Magnetic moments of LaFe12B6 (R-3m)

The starting structure is Materials Project mp-1188975.

VASP relaxed the atoms and the lattice in PBE, with PBE PAW potentials (B, Fe_pv, La), a 520 eV cutoff, Gaussian smearing of 0.1 eV and 5×5×5 k-points along the computed cell's own vectors. The spins are collinear and spin–orbit coupling is left out, so no moment has an orbital part. An atom's moment is the part within a sphere round it, so the atoms' moments needn't add up to the cell's. In a test, such moments on V to Ni lay typically 0.2 to 0.4 μB from measured ordered moments.

Computing times, on virtual CPUs of a shared Intel Xeon server
Method | k-points | Work | Runs | Total CPU time
PBE (VASP) | 5×5×5 | 1 cell of 19 atoms, relaxed | 4 | 13 h
A total includes any relaxation, mostly from another method's geometry, and further runs for band edges, spin states, other properties or references, whose cells and meshes can differ.

The PBE formation energy is against the pure elements, each relaxed by the same method, and has no fitted corrections. In a test on known compounds, such values lay typically 0.05 eV per atom from measured enthalpies, and over 0.18 in one case of ten. It doesn't show whether the crystal is stable against other compounds.

The crystal is trigonal (R-3m). Its 19-atom cell in JSON:
{"lattice_angstrom": [[4.8086, 2.7763, 2.4915], [-4.8086, 2.7763, 2.4915], [0.0, -5.5525, 2.4915]], "species": ["B", "B", "B", "B", "B", "B", "Fe", "Fe", "Fe", "Fe", "Fe", "Fe", "Fe", "Fe", "Fe", "Fe", "Fe", "Fe", "La"], "fractional": [[0.3174, 0.7703, 0.7703], [0.7703, 0.7703, 0.3174], [0.7703, 0.3174, 0.7703], [0.6826, 0.2297, 0.2297], [0.2297, 0.2297, 0.6826], [0.2297, 0.6826, 0.2297], [0.8686, 0.1314, 0.5], [0.1314, 0.5, 0.8686], [0.5, 0.8686, 0.1314], [0.8686, 0.5, 0.1314], [0.5, 0.1314, 0.8686], [0.1314, 0.8686, 0.5], [0.8105, 0.5422, 0.5422], [0.5422, 0.5422, 0.8105], [0.5422, 0.8105, 0.5422], [0.1895, 0.4578, 0.4578], [0.4578, 0.4578, 0.1895], [0.4578, 0.1895, 0.4578], [0.0, 0.0, 0.0]]}

Spin moments in μB, in the same order of atoms:
PBE: −0.13 −0.13 −0.13 −0.13 −0.13 −0.13 1.30 1.30 1.30 1.30 1.30 1.30 2.09 2.09 2.09 2.09 2.09 2.09 −0.12

Property | Method and value
Net spin moment of the 19-atom cell | PBE gives 19.08 μB
Formation energy | PBE gives −0.278 eV/atom
Volume | PBE gives 10.50 Å³ per atom

In PBE the state given has parallel spins, and no gap or one of under 0.1 eV. Its spins started with sizes of 3 μB on Fe. The crystal was first relaxed from a start with parallel spins, and one other pattern of signs was then tried at that geometry. That ended with much the same moments as the first. An order that wasn't tried may lie lower. The relaxation kept the symmetry of the atoms and their starting spins. Any distortions of under 0.02 Å were then averaged out.

The measured ordered moment of Fe is 0.43 μB (quoted by Vallet-Simond et al., 2024; it includes the orbital moment), while PBE gives 2.09 μB.